Relaxed structures: Co3PdNi

Films of Co3PdNi with (001) faces were cut to different thicknesses. Each has the bulk's composition, and bare surfaces. Indices refer to the conventional cell of the ordered crystal (Cmcm). The in-plane lattice was held at the bulk's, and all atoms relaxed.

The (001) surface of Co3PdNi (Cmcm), 4.0 Å film, spin-polarized, relaxed in PBEsol:
10
Lattice="11.2343 0 0 -0.2861 2.5191 0 0 0 15.0151" pbc="T T F"
Pd 5.001 1.844 6.373
Co 2.836 0.322 6.544
Ni 7.517 0.854 6.611
Co 0.562 1.34 6.575
Co 9.482 2.353 6.598
Co 1.466 0.167 8.417
Co 10.386 1.179 8.44
Ni 3.431 1.665 8.404
Co 8.112 2.197 8.471
Pd 5.948 0.675 8.642

The (001) surface of Co3PdNi (Cmcm), 4.0 Å film, spin-polarized, relaxed in r2SCAN:
10
Lattice="11.4046 0.014 0 -0.2873 2.5297 0 0 0 15.0151" pbc="T T F"
Pd 5.091 1.859 6.358
Co 2.908 0.33 6.543
Ni 7.614 0.865 6.612
Co 0.563 1.345 6.588
Co 9.595 2.371 6.609
Co 1.523 0.173 8.406
Co 10.554 1.199 8.427
Ni 3.503 1.679 8.403
Co 8.21 2.213 8.472
Pd 6.027 0.684 8.657

The (001) surface of Co3PdNi (Cmcm), 6.0 Å film, spin-polarized, relaxed in PBEsol:
15
Lattice="11.2343 0 0 -0.2861 2.5191 0 0 0 17.0302" pbc="T T F"
Pd 4.915 1.834 6.301
Co 2.808 0.319 6.605
Ni 7.561 0.859 6.55
Co 0.559 1.339 6.604
Co 9.507 2.355 6.61
Co 1.438 0.163 8.515
Pd 5.957 0.676 8.515
Co 10.376 1.178 8.515
Ni 3.492 1.672 8.515
Co 8.094 2.195 8.515
Co 2.808 0.319 10.425
Co 0.559 1.339 10.427
Co 9.507 2.355 10.42
Ni 7.561 0.859 10.48
Pd 4.915 1.834 10.73

The (001) surface of Co3PdNi (Cmcm), 6.0 Å film, spin-polarized, relaxed in r2SCAN:
15
Lattice="11.4046 0.014 0 -0.2873 2.5297 0 0 0 17.0302" pbc="T T F"
Pd 4.987 1.847 6.276
Ni 7.666 0.871 6.536
Co 2.888 0.328 6.619
Co 0.547 1.343 6.609
Co 9.609 2.372 6.611
Co 1.492 0.169 8.515
Pd 6.061 0.688 8.515
Co 10.541 1.197 8.515
Ni 3.6 1.69 8.515
Co 8.206 2.213 8.515
Co 2.888 0.328 10.411
Co 0.547 1.343 10.421
Co 9.609 2.372 10.419
Ni 7.666 0.871 10.494
Pd 4.987 1.847 10.754

The (001) surface of Co3PdNi (Cmcm), 8.1 Å film, spin-polarized, relaxed in PBEsol:
20
Lattice="11.2343 0 0 -0.2861 2.5191 0 0 0 19.0453" pbc="T T F"
Pd 4.9 1.832 6.252
Ni 7.611 0.864 6.539
Co 2.803 0.318 6.59
Co 0.583 1.342 6.632
Co 9.54 2.359 6.622
Pd 5.986 0.68 8.432
Co 1.46 0.166 8.525
Co 10.392 1.18 8.524
Ni 3.465 1.669 8.496
Co 8.119 2.198 8.512
Co 2.829 0.321 10.534
Ni 7.483 0.85 10.55
Co 0.556 1.339 10.521
Co 9.488 2.353 10.52
Pd 4.962 1.839 10.614
Co 1.409 0.16 12.424
Co 10.365 1.177 12.414
Ni 3.337 1.655 12.506
Co 8.145 2.201 12.455
Pd 6.048 0.687 12.793
